Relaxed structures: Sn4HgSeTe4

Shear strain was applied to Sn4HgSeTe4 between [110] and [001]. The strain is the decrease of the right angle between them, in hundredths of a radian. Only the atoms relaxed in the strained cells.

Sn4HgSeTe4 (I4mm), +1.5% shear strain between [110] and [001], relaxed in r2SCAN:
{"group": "Cm", "cell": {"a": 6.191, "b": 6.191, "c": 16.242, "beta": 100.13}, "sites": [["Hg", "2a", 0.1241, 0.5, 0.1984], ["Se", "2a", 0.4614, 0, 0.989], ["Sn", "2a", 0.0183, 0, 0.0031], ["Sn", "2a", 0.209, 0, 0.4005], ["Sn", "2a", 0.2961, 0.5, 0.5967], ["Sn", "2a", 0.3885, 0, 0.8144], ["Te", "2a", 0.1205, 0, 0.1977], ["Te", "2a", 0.2087, 0.5, 0.403], ["Te", "2a", 0.2943, 0, 0.5974], ["Te", "2a", 0.379, 0.5, 0.7998]]}

Sn4HgSeTe4 (I4mm), +1.5% shear strain between [110] and [001], relaxed in PBEsol:
{"group": "Cm", "cell": {"a": 6.121, "b": 6.12, "c": 15.938, "beta": 100.21}, "sites": [["Hg", "2a", 0.1108, 0.5, 0.1959], ["Se", "2a", 0.4765, 0, 0.9928], ["Sn", "2a", 0.0137, 0, 0.0019], ["Sn", "2a", 0.2046, 0, 0.3994], ["Sn", "2a", 0.2963, 0.5, 0.5961], ["Sn", "2a", 0.3971, 0, 0.8133], ["Te", "2a", 0.1101, 0, 0.1991], ["Te", "2a", 0.2051, 0.5, 0.401], ["Te", "2a", 0.2971, 0, 0.6003], ["Te", "2a", 0.3888, 0.5, 0.8001]]}

Sn4HgSeTe4 (I4mm), +3% shear strain between [110] and [001], relaxed in r2SCAN:
{"group": "Cm", "cell": {"a": 6.192, "b": 6.191, "c": 16.198, "beta": 99.3}, "sites": [["Hg", "2a", 0.1258, 0.5, 0.199], ["Se", "2a", 0.4581, 0, 0.9886], ["Sn", "2a", 0.0164, 0, 0.0037], ["Sn", "2a", 0.2108, 0, 0.4012], ["Sn", "2a", 0.2953, 0.5, 0.5971], ["Sn", "2a", 0.3892, 0, 0.8144], ["Te", "2a", 0.1221, 0, 0.1972], ["Te", "2a", 0.2105, 0.5, 0.4027], ["Te", "2a", 0.2929, 0, 0.5969], ["Te", "2a", 0.3789, 0.5, 0.7993]]}

Sn4HgSeTe4 (I4mm), +3% shear strain between [110] and [001], relaxed in PBEsol:
{"group": "Cm", "cell": {"a": 6.121, "b": 6.12, "c": 15.894, "beta": 99.38}, "sites": [["Hg", "2a", 0.1124, 0.5, 0.1962], ["Se", "2a", 0.4718, 0, 0.9926], ["Sn", "2a", 0.0115, 0, 0.0022], ["Sn", "2a", 0.207, 0, 0.3995], ["Sn", "2a", 0.2958, 0.5, 0.5963], ["Sn", "2a", 0.3969, 0, 0.8132], ["Te", "2a", 0.1116, 0, 0.1989], ["Te", "2a", 0.2083, 0.5, 0.401], ["Te", "2a", 0.2964, 0, 0.6001], ["Te", "2a", 0.3883, 0.5, 0.8]]}

Sn4HgSeTe4 (I4mm), +4.5% shear strain between [110] and [001], relaxed in r2SCAN:
{"group": "Cm", "cell": {"a": 6.193, "b": 6.191, "c": 16.154, "beta": 98.46}, "sites": [["Hg", "2a", 0.127, 0.5, 0.1994], ["Se", "2a", 0.455, 0, 0.9882], ["Sn", "2a", 0.0145, 0, 0.0042], ["Sn", "2a", 0.2127, 0, 0.4016], ["Sn", "2a", 0.2946, 0.5, 0.5975], ["Sn", "2a", 0.3898, 0, 0.8143], ["Te", "2a", 0.1232, 0, 0.1967], ["Te", "2a", 0.2129, 0.5, 0.4025], ["Te", "2a", 0.2915, 0, 0.5966], ["Te", "2a", 0.3787, 0.5, 0.799]]}

Sn4HgSeTe4 (I4mm), +4.5% shear strain between [110] and [001], relaxed in PBEsol:
{"group": "Cm", "cell": {"a": 6.122, "b": 6.12, "c": 15.851, "beta": 98.54}, "sites": [["Hg", "2a", 0.111, 0.5, 0.1964], ["Se", "2a", 0.4688, 0, 0.9924], ["Sn", "2a", 0.01, 0, 0.0023], ["Sn", "2a", 0.2086, 0, 0.3995], ["Sn", "2a", 0.2956, 0.5, 0.5965], ["Sn", "2a", 0.3984, 0, 0.8131], ["Te", "2a", 0.1106, 0, 0.1988], ["Te", "2a", 0.211, 0.5, 0.401], ["Te", "2a", 0.2963, 0, 0.6], ["Te", "2a", 0.3897, 0.5, 0.8]]}
